Relaxed structures: MgYRh

In MgYRh, one Mg atom in 8 was replaced by Al, Zn or Ag. All runs used one cell of 24 atoms, in which the atoms and the lattice relaxed.

MgYRh (Pnma), relaxed in PBEsol:
{"group": "Pnma", "cell": {"a": 6.993, "b": 4.062, "c": 8.47}, "sites": [["Mg", "4c", 0.1365, 0.25, 0.558], ["Rh", "4c", 0.25, 0.25, 0.8688], ["Y", "4c", 0.0371, 0.25, 0.1757]]}

MgYRh (Pnma), relaxed in HSE06:
{"group": "Pnma", "cell": {"a": 7.035, "b": 4.109, "c": 8.518}, "sites": [["Mg", "4c", 0.1364, 0.25, 0.558], ["Rh", "4c", 0.2486, 0.75, 0.3696], ["Y", "4c", 0.0355, 0.25, 0.1754]]}

Al substituting for Mg in MgYRh (Pnma), 1 in 8, relaxed in r2SCAN:
24
Lattice="-7.0305 4.1083 -0.0098 7.0305 4.1083 0.0098 -0.0119 -4.1083 -8.4629" pbc="T T T"
Mg 4.496 1.027 -8.004
Al -2.605 1.027 -7.944
Rh -5.213 1.027 -7.398
Rh 1.794 1.027 -7.37
Y -0.288 -0.974 -6.984
Y -0.288 3.028 -6.984
Y -3.76 3.088 -5.756
Y 3.271 3.075 -5.746
Rh -1.772 1.027 -5.407
Rh 5.299 1.027 -5.345
Mg 0.951 1.027 -4.714
Mg 0.95 5.135 -4.744
Mg -0.973 -1.03 -3.733
Mg -0.973 3.084 -3.733
Rh -5.284 3.074 -3.139
Rh 1.747 3.088 -3.13
Y -3.283 1.027 -2.743
Y 3.754 1.027 -2.716
Y 0.235 1.027 -1.487
Y 0.263 5.135 -1.483
Rh 5.233 2.957 -1.007
Rh -1.798 3.206 -1.017
Mg -4.465 3.098 -0.49
Mg 2.565 3.064 -0.48

Al substituting for Mg in MgYRh (Pnma), 1 in 8, relaxed in PBEsol:
24
Lattice="-6.9691 4.0733 -0.0121 6.9691 4.0733 0.0121 -0.0147 -4.0733 -8.402" pbc="T T T"
Al -2.581 1.018 -7.887
Mg 4.455 1.018 -7.937
Rh -5.183 1.018 -7.342
Rh 1.759 1.018 -7.311
Y -0.292 -0.968 -6.933
Y -0.292 3.005 -6.933
Y 3.232 3.05 -5.701
Y -3.737 3.06 -5.713
Rh -1.768 1.018 -5.373
Rh 5.234 1.018 -5.305
Mg 0.945 1.018 -4.683
Mg 0.943 5.092 -4.712
Mg -0.97 -1.019 -3.701
Mg -0.97 3.056 -3.701
Rh -5.226 3.048 -3.116
Rh 1.743 3.062 -3.104
Y -3.247 1.018 -2.726
Y 3.727 1.018 -2.698
Y 0.242 1.018 -1.473
Y 0.268 5.092 -1.472
Rh 5.201 2.937 -1.007
Rh -1.768 3.173 -1.019
Mg 2.539 3.042 -0.482
Mg -4.43 3.068 -0.494

Al substituting for Mg in MgYRh (Pnma), 1 in 8, relaxed in HSE06:
24
Lattice="-7.0162 4.1063 -0.0048 7.0162 4.1063 0.0048 -0.0058 -4.1063 -8.4693" pbc="T T T"
Mg 4.506 1.027 -8.02
Al -2.612 1.027 -7.929
Rh -5.223 1.027 -7.405
Rh 1.801 1.027 -7.378
Y -0.29 -0.953 -6.996
Y -0.29 3.007 -6.996
Y -3.744 3.09 -5.756
Y 3.273 3.069 -5.752
Rh -1.77 1.027 -5.397
Rh 5.298 1.027 -5.361
Mg 0.953 5.133 -4.76
Mg 0.954 1.027 -4.717
Mg -0.968 -1.032 -3.729
Mg -0.968 3.086 -3.729
Rh -5.262 3.067 -3.142
Rh 1.754 3.093 -3.137
Y -3.272 1.027 -2.744
Y 3.748 1.027 -2.724
Y 0.23 1.027 -1.486
Y 0.271 5.133 -1.486
Rh 5.226 2.926 -1.004
Rh -1.79 3.233 -1.009
Mg -4.456 3.1 -0.49
Mg 2.56 3.06 -0.485

Zn substituting for Mg in MgYRh (Pnma), 1 in 8, relaxed in r2SCAN:
24
Lattice="-7.0319 4.0869 0.0079 7.0319 4.0869 -0.0079 0.0095 -4.0869 -8.4738" pbc="T T T"
Mg 4.501 1.022 -8.02
Zn -2.582 1.022 -7.937
Rh -5.276 1.022 -7.368
Rh 1.816 1.022 -7.379
Y -0.286 -0.963 -7.005
Y -0.286 3.006 -7.005
Y -3.75 3.04 -5.757
Y 3.282 3.091 -5.765
Rh -1.736 1.022 -5.351
Rh 5.294 1.022 -5.374
Mg 0.985 1.022 -4.724
Mg 0.947 5.109 -4.746
Mg -0.955 -1.024 -3.741
Mg -0.955 3.068 -3.741
Rh -5.274 3.057 -3.119
Rh 1.758 3.073 -3.127
Y -3.256 1.022 -2.727
Y 3.777 1.022 -2.733
Y 0.226 1.022 -1.491
Y 0.282 5.109 -1.481
Rh 5.25 2.99 -1.08
Rh -1.781 3.14 -1.072
Mg 2.583 3.017 -0.475
Mg -4.449 3.113 -0.467

Zn substituting for Mg in MgYRh (Pnma), 1 in 8, relaxed in PBEsol:
24
Lattice="-6.9722 4.0469 0.0068 6.9722 4.0469 -0.0068 0.0082 -4.0469 -8.417" pbc="T T T"
Mg 4.466 1.012 -7.962
Zn -2.565 1.012 -7.881
Rh -5.249 1.012 -7.316
Rh 1.786 1.012 -7.325
Y -0.295 -0.95 -6.96
Y -0.295 2.974 -6.96
Y -3.727 3.009 -5.719
Y 3.245 3.062 -5.726
Rh -1.736 1.012 -5.321
Rh 5.233 1.012 -5.34
Mg 0.979 1.012 -4.696
Mg 0.939 5.059 -4.718
Mg -0.95 -1.014 -3.711
Mg -0.95 3.037 -3.711
Rh -5.216 3.026 -3.095
Rh 1.756 3.044 -3.101
Y -3.22 1.012 -2.71
Y 3.752 1.012 -2.716
Y 0.234 1.012 -1.478
Y 0.29 5.059 -1.468
Rh 5.22 2.958 -1.076
Rh -1.752 3.112 -1.069
Mg 2.561 2.987 -0.476
Mg -4.411 3.083 -0.469

Zn substituting for Mg in MgYRh (Pnma), 1 in 8, relaxed in HSE06:
24
Lattice="-7.0182 4.093 0.009 7.0182 4.093 -0.009 0.0108 -4.093 -8.474" pbc="T T T"
Mg 4.498 1.023 -8.016
Zn -2.578 1.023 -7.932
Rh -5.285 1.023 -7.371
Rh 1.812 1.023 -7.379
Y -0.284 -0.959 -7.007
Y -0.284 3.005 -7.007
Y -3.741 3.044 -5.751
Y 3.277 3.095 -5.76
Rh 5.282 1.023 -5.374
Rh -1.732 1.023 -5.34
Mg 0.944 5.116 -4.752
Mg 0.988 1.023 -4.724
Mg -0.952 -1.026 -3.737
Mg -0.952 3.072 -3.737
Rh -5.258 3.056 -3.122
Rh 1.76 3.083 -3.131
Y -3.248 1.023 -2.73
Y 3.769 1.023 -2.738
Y 0.226 1.023 -1.487
Y 0.279 5.116 -1.479
Rh 5.248 3 -1.086
Rh -1.77 3.14 -1.077
Mg 2.575 3.025 -0.48
Mg -4.443 3.115 -0.471

Ag substituting for Mg in MgYRh (Pnma), 1 in 8, relaxed in r2SCAN:
24
Lattice="-7.0383 4.0816 0.0248 7.0383 4.0816 -0.0248 0.0301 -4.0816 -8.5302" pbc="T T T"
Mg 4.512 1.02 -8.075
Ag -2.575 1.02 -7.994
Rh -5.364 1.02 -7.371
Rh 1.833 1.02 -7.418
Y -0.278 -0.964 -7.056
Y -0.278 3.005 -7.056
Y -3.749 3.027 -5.771
Y 3.289 3.095 -5.796
Rh 5.302 1.02 -5.429
Rh -1.706 1.02 -5.296
Mg 1.007 1.02 -4.751
Mg 0.953 5.102 -4.765
Mg -0.931 -1.025 -3.772
Mg -0.931 3.065 -3.772
Rh -5.265 3.053 -3.115
Rh 1.774 3.07 -3.14
Y 3.8 1.02 -2.77
Y -3.229 1.02 -2.746
Y 0.236 1.02 -1.509
Y 0.284 5.102 -1.484
Rh -1.757 3.04 -1.164
Rh 5.282 3.082 -1.189
Mg 2.596 3.001 -0.475
Mg -4.442 3.121 -0.45

Ag substituting for Mg in MgYRh (Pnma), 1 in 8, relaxed in PBEsol:
24
Lattice="-6.975 4.0422 0.0241 6.975 4.0422 -0.0241 0.0291 -4.0422 -8.4724" pbc="T T T"
Mg 4.477 1.011 -8.017
Ag -2.56 1.011 -7.941
Rh 1.804 1.011 -7.363
Rh -5.331 1.011 -7.32
Y -0.29 -0.947 -7.011
Y -0.29 2.968 -7.011
Y 3.252 3.067 -5.758
Y -3.723 2.996 -5.734
Rh 5.242 1.011 -5.397
Rh -1.706 1.011 -5.268
Mg 1.002 1.011 -4.723
Mg 0.946 5.053 -4.737
Mg -0.924 -1.016 -3.742
Mg -0.924 3.038 -3.742
Rh -5.203 3.021 -3.088
Rh 1.772 3.042 -3.112
Y 3.775 1.011 -2.751
Y -3.193 1.011 -2.73
Y 0.246 1.011 -1.498
Y 0.29 5.053 -1.468
Rh -1.728 3.017 -1.155
Rh 5.247 3.047 -1.179
Mg 2.573 2.97 -0.473
Mg -4.402 3.093 -0.449

Ag substituting for Mg in MgYRh (Pnma), 1 in 8, relaxed in HSE06:
24
Lattice="-7.0187 4.0951 0.0265 7.0187 4.0951 -0.0265 0.0322 -4.0951 -8.5198" pbc="T T T"
Mg 4.507 1.024 -8.06
Ag -2.573 1.024 -7.987
Rh -5.37 1.024 -7.361
Rh 1.83 1.024 -7.409
Y -0.276 -0.961 -7.052
Y -0.276 3.008 -7.052
Y -3.738 3.034 -5.758
Y 3.281 3.109 -5.784
Rh 5.286 1.024 -5.422
Rh -1.701 1.024 -5.275
Mg 0.948 5.119 -4.764
Mg 1.012 1.024 -4.745
Mg -0.927 -1.028 -3.765
Mg -0.927 3.075 -3.765
Rh -5.245 3.058 -3.113
Rh 1.773 3.085 -3.139
Y 3.791 1.024 -2.772
Y -3.217 1.024 -2.744
Y 0.237 1.024 -1.501
Y 0.281 5.119 -1.477
Rh -1.743 3.039 -1.169
Rh 5.275 3.104 -1.196
Mg 2.588 3.013 -0.477
Mg -4.431 3.129 -0.451
